Relaxed structures: ErPdCu4

In ErPdCu4, one Pd atom in 4 was replaced by Li or Ni. All runs used one cell of 24 atoms, in which the atoms and the lattice relaxed.

ErPdCu4 (F-43m), spin-polarized, relaxed in PBEsol:
{"group": "F-43m", "cell": {"a": 6.954}, "sites": [["Cu", "16e", 0.1241, 0.1241, 0.6241], ["Er", "4a", 0, 0, 0], ["Pd", "4c", 0.25, 0.25, 0.25]]}

Li substituting for Pd in ErPdCu4 (F-43m), 1 in 4, spin-polarized, relaxed in PBEsol:
{"group": "P-43m", "cell": {"a": 6.97}, "sites": [["Cu", "4e", 0.1258, 0.1258, 0.8742], ["Cu", "12i", 0.1259, 0.374, 0.626], ["Er", "4e", 0.2479, 0.2479, 0.2479], ["Li", "1b", 0.5, 0.5, 0.5], ["Pd", "3d", 0, 0, 0.5]]}

Ni substituting for Pd in ErPdCu4 (F-43m), 1 in 4, spin-polarized, relaxed in PBEsol:
{"group": "P-43m", "cell": {"a": 6.933}, "sites": [["Cu", "4e", 0.1259, 0.1259, 0.8741], ["Cu", "12i", 0.1276, 0.3749, 0.6251], ["Er", "4e", 0.2525, 0.2525, 0.2525], ["Ni", "1b", 0.5, 0.5, 0.5], ["Pd", "3d", 0, 0, 0.5]]}
